Hf2SnGeO8 (Immm)

This crystal was built from HfGeO4 (Cmmm; itself made from GeO2 by substitution) by replacing 50% of the Ge by Sn in an ordered pattern.

How was it computed?
VASP relaxed the cell in PBE, with PBE PAW potentials (O, Ge_d, Sn_d, Hf_pv), a 520 eV cutoff, Gaussian smearing of 0.02 eV. That geometry also served for the hybrid HSE06@PBE (GPAW). A copy was also relaxed with the machine-learned potential MACE-MPA-0.

Computing times, on virtual CPUs of a shared server
Method | k-points | One run
PBE (VASP) | 6×6×6 | not given
r2SCAN (VASP) | 6×6×6 | not given
HSE06@PBE (GPAW) | 3×3×3 | 3.6 min on 4 CPUs
MACE-MPA-0 | n/a | under 1 s on 1 CPU
One run is the wall time to compute the 12-atom cell from scratch, at fixed geometry with those k-points, plus any analysis of its bands, orbitals and charges, which differs between methods.

What does the calculation predict?
Band gap (eV): PBE gives 1.87, HSE06@PBE gives 3.60
Formation energy (eV/atom): PBE gives −2.550, MACE-MPA-0 gives −2.705
Volume per atom (Å³): PBE gives 11.96, MACE-MPA-0 gives 11.94
Bulk modulus (GPa): PBE gives 196, MACE-MPA-0 gives 185
Harmonic-mean electron mass (m_e): PBE gives 0.324
Harmonic-mean hole mass (m_e): PBE gives 1.74

In PBE the gap is direct in this ordered cell; the valence edge is mainly O p.

What is known of its stability?
At 0 K, PBE finds no imaginary vibration at the zone centre. Its PBE energy of mixing from HfGeO4 and HfSnO4 in the Cmmm structure is +4 meV/atom.

Where are the atoms?
The crystal is orthorhombic (Immm). Its primitive cell in POSCAR format:
Hf2SnGeO8
1.0
-3.387 3.3639 -3.149
3.387 3.3639 -3.149
3.387 -3.3639 -3.149
O Sn Ge Hf
8 1 1 2
Direct
0.7926 0.6891 0.4818
0.3291 0.6891 0.0182
0.25 0.8034 0.4466
0.75 0.7969 0.9531
0.1709 0.3109 0.4818
0.7074 0.3109 0.0182
0.25 0.1966 0.0534
0.75 0.2031 0.5469
0.25 0.5 0.75
0.75 0.5 0.25
0.9998 0 0.9998
0.5002 0 0.5002